Relaxed structures: Ti2NCl

Films of Ti2NCl with (11-20) faces were cut to different thicknesses. Each has the bulk's composition, and bare surfaces. Indices refer to the conventional cell of the ordered crystal (P-6m2). The in-plane lattice was held at the bulk's, and all atoms relaxed.

The (11-20) surface of Ti2NCl (P-6m2), 4.5 Å film, relaxed in PBE (GPAW):
12
Lattice="6.4492 0 0 0 5.1888 0 0 0 15.9936" pbc="T T F"
Cl 0 3.656 5.103
N 3.225 0.47 6.667
Ti 1.895 4.164 6.676
Ti 4.554 4.164 6.676
Cl 0 0.214 7.997
Ti 2.019 1.412 7.997
Ti 4.43 1.412 7.997
N 3.225 3.186 7.997
N 3.225 0.47 9.327
Ti 1.895 4.164 9.318
Ti 4.554 4.164 9.318
Cl 0 3.656 10.891

The (11-20) surface of Ti2NCl (P-6m2), 6.0 Å film, relaxed in PBE (GPAW):
16
Lattice="6.4492 0 0 0 5.1888 0 0 0 17.4904" pbc="T T F"
Cl 0 2.737 5.973
N 3.225 0.653 6.736
Ti 1.904 4.384 6.781
Ti 4.545 4.384 6.781
Cl 0 0.077 7.923
N 3.225 3.41 7.945
Ti 1.904 1.69 7.979
Ti 4.545 1.69 7.979
N 3.225 0.816 9.545
Ti 1.904 4.285 9.511
Ti 4.545 4.285 9.511
Cl 0 2.672 9.568
Ti 1.904 1.789 10.709
Ti 4.545 1.789 10.709
N 3.225 3.247 10.754
Cl 0 0.142 11.518

The (11-20) surface of Ti2NCl (P-6m2), 7.5 Å film, relaxed in PBE (GPAW):
20
Lattice="6.4492 0 0 0 5.1888 0 0 0 18.9872" pbc="T T F"
Cl 0 2.777 5.886
N 3.225 0.695 6.748
Ti 1.965 4.376 6.703
Ti 4.484 4.376 6.703
Cl 0 0.057 7.82
Ti 1.938 1.658 8.018
Ti 4.511 1.658 8.018
N 3.225 3.421 8.011
N 3.225 0.895 9.494
Cl 0 2.59 9.494
Ti 1.879 4.32 9.494
Ti 4.57 4.32 9.494
Ti 1.938 1.658 10.969
Ti 4.511 1.658 10.969
N 3.225 3.421 10.976
Cl 0 0.057 11.167
N 3.225 0.695 12.24
Ti 1.965 4.376 12.284
Ti 4.484 4.376 12.284
Cl 0 2.777 13.101

The (11-20) surface of Ti2NCl (P-6m2), 9.0 Å film, relaxed in PBE (GPAW):
24
Lattice="6.4492 0 0 0 5.1888 0 0 0 20.484" pbc="T T F"
Cl 0 2.83 5.814
Ti 1.953 4.365 6.722
Ti 4.497 4.365 6.722
N 3.225 0.681 6.759
Cl 0 0.07 7.795
Ti 1.956 1.647 8.036
Ti 4.493 1.647 8.036
N 3.225 3.409 8.007
Cl 0 2.598 9.437
N 3.225 0.868 9.527
Ti 1.886 4.326 9.51
Ti 4.564 4.326 9.51
Cl 0 0.004 11.047
Ti 1.886 1.732 10.974
Ti 4.564 1.732 10.974
N 3.225 3.463 10.957
Ti 1.956 4.241 12.448
Ti 4.493 4.241 12.448
N 3.225 0.814 12.477
Cl 0 2.664 12.689
N 3.225 3.275 13.725
Ti 1.953 1.771 13.762
Ti 4.497 1.771 13.762
Cl 0 0.236 14.67
